Relaxed structures: HFeSO5

One point defect at a time was put into HFeSO5: O vacancy (site 2 of 3); S vacancy. The perfect cell has 32 atoms. Its lattice was held, and the atoms relaxed.

HFeSO5 (C2/c), spin-polarized, not the ground state, relaxed in r2SCAN:
{"group": "C2/c", "cell": {"a": 7.445, "b": 7.169, "c": 7.385, "beta": 119.75}, "sites": [["Fe", "4a", 0, 0, 0], ["H", "4e", 0, 0.2306, 0.25], ["O", "4e", 0, 0.0953, 0.25], ["O", "8f", 0.0023, 0.2642, 0.9152], ["O", "8f", 0.1817, 0.4938, 0.3397], ["S", "4e", 0, 0.3828, 0.75]]}

HFeSO5 (C2/c), spin-polarized, not the ground state, relaxed in PBEsol:
{"group": "C2/c", "cell": {"a": 7.461, "b": 7.136, "c": 7.363, "beta": 119.64}, "sites": [["Fe", "4a", 0, 0, 0], ["H", "4e", 0, 0.2322, 0.75], ["O", "4e", 0, 0.0941, 0.75], ["O", "8f", 0.0038, 0.264, 0.4172], ["O", "8f", 0.1818, 0.4907, 0.8387], ["S", "4e", 0, 0.3842, 0.25]]}

HFeSO5 (C2/c), spin-polarized, not the ground state, relaxed in r2SCAN+rVV10:
{"group": "C2/c", "cell": {"a": 7.425, "b": 7.1, "c": 7.354, "beta": 119.88}, "sites": [["Fe", "4a", 0, 0, 0], ["H", "4e", 0, 0.2326, 0.25], ["O", "4e", 0, 0.0959, 0.25], ["O", "8f", 0.0062, 0.2669, 0.9179], ["O", "8f", 0.1821, 0.4888, 0.3374], ["S", "4e", 0, 0.3863, 0.75]]}

A neutral O vacancy (site 2 of 3) in HFeSO5 (C2/c), 32-atom cell, spin-polarized, not the ground state, relaxed in r2SCAN:
31
Lattice="0 -7.1693 0 0.0677 3.5846 6.411 -7.4447 0 0.0117" pbc="T T T"
Fe -3.688 -3.509 0.027
Fe -7.399 0 0.034
O -0.352 -5.262 0.491
O -4.003 -1.677 0.584
O -5.702 -0.011 1.022
O -1.865 -3.462 1.066
H -1.274 -1.59 1.398
S -0.859 -4.404 1.585
O -1.004 -0.668 1.552
H -4.417 -5.201 1.698
O -4.546 -4.236 1.669
S -4.735 -0.959 1.722
O -7.214 -3.573 2.139
O -3.716 0.014 2.307
O -1.442 -5.247 2.654
Fe -1.915 0.027 3.166
Fe -5.551 -3.732 3.271
O -2.09 -1.863 3.795
O -5.822 1.62 3.768
O -3.841 -3.449 4.247
O 0.016 -0.119 4.181
H -6.93 -2.034 4.512
O -6.539 -2.9 4.725
S -2.728 -2.693 4.844
O -2.654 0.741 4.843
S -6.453 0.774 4.829
H -2.387 1.667 4.984
O -1.757 -3.671 5.357
O -5.413 -0.058 5.441
O -7.097 1.654 5.823
O -3.226 -1.84 5.941

A neutral O vacancy (site 2 of 3) in HFeSO5 (C2/c), 32-atom cell, spin-polarized, not the ground state, relaxed in PBEsol:
31
Lattice="0 -7.1358 0 0.0839 3.5679 6.3995 -7.4614 0 -0.0069" pbc="T T T"
Fe -3.686 -3.48 0.038
Fe -7.425 -0.015 -0.002
O -0.378 -5.251 0.459
O -3.993 -1.663 0.582
O -5.726 0.001 0.974
O -1.847 -3.41 1.078
H -1.285 -1.614 1.396
O -1.021 -0.67 1.542
S -0.841 -4.381 1.572
O -4.507 -4.205 1.681
S -4.733 -0.903 1.705
H -4.285 -5.169 1.758
O -7.18 -3.561 2.08
O -3.711 0.116 2.242
O -1.414 -5.223 2.66
Fe -1.919 0.031 3.144
Fe -5.569 -3.74 3.262
O -2.155 -1.85 3.749
O -5.841 1.576 3.724
O 0.035 -0.191 4.19
O -3.902 -3.435 4.282
H -6.948 -1.996 4.477
O -6.585 -2.896 4.678
S -2.754 -2.683 4.833
S -6.459 0.736 4.81
O -2.642 0.733 4.832
H -2.366 1.674 4.972
O -1.771 -3.679 5.312
O -5.401 -0.071 5.443
O -7.125 1.632 5.788
O -3.199 -1.816 5.953

A neutral O vacancy (site 2 of 3) in HFeSO5 (C2/c), 32-atom cell, spin-polarized, not the ground state, relaxed in r2SCAN+rVV10:
31
Lattice="0 -7.1 0 0.0634 3.55 6.3768 -7.4252 0 0.0164" pbc="T T T"
Fe -3.679 -3.478 0.022
Fe -7.38 -0.001 0.039
O -0.357 -5.188 0.473
O -4.014 -1.644 0.57
O -1.871 -3.394 1.067
O -5.709 0.005 1.061
H -1.309 -1.58 1.373
O -1.018 -0.664 1.538
S -0.855 -4.332 1.574
H -4.413 -5.167 1.693
O -4.536 -4.201 1.657
S -4.733 -0.953 1.731
O -7.19 -3.493 2.118
O -3.716 0.016 2.322
O -1.424 -5.175 2.65
Fe -5.537 -3.671 3.248
Fe -1.905 0.03 3.153
O -5.829 1.605 3.726
O -2.09 -1.866 3.771
O -3.837 -3.45 4.244
O 0.009 -0.142 4.152
H -6.928 -1.997 4.492
O -6.524 -2.858 4.709
S -2.718 -2.693 4.826
O -2.637 0.742 4.824
S -6.431 0.752 4.793
H -2.349 1.662 4.979
O -1.74 -3.674 5.325
O -5.38 -0.087 5.377
O -7.059 1.618 5.81
O -3.199 -1.845 5.933

A neutral S vacancy in HFeSO5 (C2/c), 32-atom cell, spin-polarized, not the ground state, relaxed in r2SCAN:
31
Lattice="0 -7.1693 0 0.0677 3.5846 6.411 -7.4447 0 0.0117" pbc="T T T"
Fe -3.712 -3.593 0.047
Fe -0.048 -7.051 0.051
O -0.373 -5.186 0.468
O -3.939 -1.658 0.663
O -1.873 -3.397 1.021
O -5.71 -0.03 0.999
H -1.355 -1.636 1.322
O -0.997 -0.751 1.513
S -0.92 -4.373 1.584
S -4.629 -0.789 1.631
O -4.553 -4.335 1.701
H -4.195 -5.22 1.892
O -7.285 -3.615 2.227
O -3.677 0.188 2.193
O -1.61 -5.243 2.551
O -5.177 -1.602 2.746
Fe -5.501 -3.466 3.163
Fe -1.838 -0.008 3.167
O -2.148 -1.899 3.755
O -7.293 0.145 3.872
O -6.99 1.35 4.144
O -3.769 -3.638 4.245
O -6.463 -2.998 4.819
S -2.741 -2.751 4.813
H -6.463 -2.027 4.819
O -2.741 0.652 4.813
H -2.741 1.621 4.813
O -1.713 -3.638 5.38
O -5.937 1.35 5.493
O -5.634 0.145 5.765
O -3.334 -1.899 5.871

A neutral S vacancy in HFeSO5 (C2/c), 32-atom cell, spin-polarized, not the ground state, relaxed in PBEsol:
31
Lattice="0 -7.1358 0 0.0839 3.5679 6.3995 -7.4614 0 -0.0069" pbc="T T T"
Fe -3.738 -3.573 0.027
Fe -0.059 -7.024 0.055
O -0.375 -5.166 0.44
O -3.943 -1.638 0.654
O -1.857 -3.344 1
O -5.745 -0.022 1.002
H -1.373 -1.654 1.308
O -1.017 -0.747 1.498
S -0.912 -4.338 1.568
S -4.642 -0.77 1.626
O -4.537 -4.315 1.697
H -4.181 -5.222 1.886
O -7.27 -3.59 2.185
O -3.698 0.224 2.195
O -1.612 -5.206 2.541
O -5.179 -1.599 2.755
Fe -5.495 -3.456 3.14
Fe -1.816 -0.005 3.167
O -2.15 -1.89 3.727
O -7.318 0.154 3.785
O -6.959 1.336 4.069
O -3.774 -3.645 4.24
O -6.466 -3.008 4.794
S -2.735 -2.748 4.797
H -6.466 -2.025 4.794
O -2.735 0.643 4.797
H -2.735 1.627 4.797
O -1.696 -3.645 5.354
O -5.972 1.336 5.518
O -5.613 0.154 5.802
O -3.32 -1.89 5.867

A neutral S vacancy in HFeSO5 (C2/c), 32-atom cell, spin-polarized, not the ground state, relaxed in r2SCAN+rVV10:
31
Lattice="0 -7.1 0 0.0634 3.55 6.3768 -7.4252 0 0.0164" pbc="T T T"
Fe -0.034 -7.042 0.039
O -0.331 -5.182 0.457
O -3.9 -1.637 0.703
O -1.843 -3.371 0.935
O -5.696 -0.022 1.02
H -1.387 -1.623 1.281
S -0.915 -4.336 1.54
O -0.974 -0.763 1.492
O -4.563 -4.313 1.709
S -4.622 -0.786 1.661
H -4.15 -5.173 1.92
O -7.267 -3.572 2.197
O -3.694 0.179 2.265
O -1.637 -5.187 2.498
O -5.206 -1.632 2.744
Fe -5.503 -3.492 3.161
Fe -1.78 -0.01 3.194
O -2.151 -1.906 3.723
O -7.371 0.202 3.963
O -3.769 -3.643 4.233
O -7.091 1.446 4.208
O -6.449 -2.959 4.797
S -2.737 -2.752 4.789
H -6.449 -1.986 4.797
O -2.737 0.665 4.789
H -2.737 1.634 4.789
O -1.704 -3.643 5.345
O -5.808 1.446 5.386
O -5.528 0.202 5.631
O -3.322 -1.906 5.854
Fe -3.693 -0.01 6.384
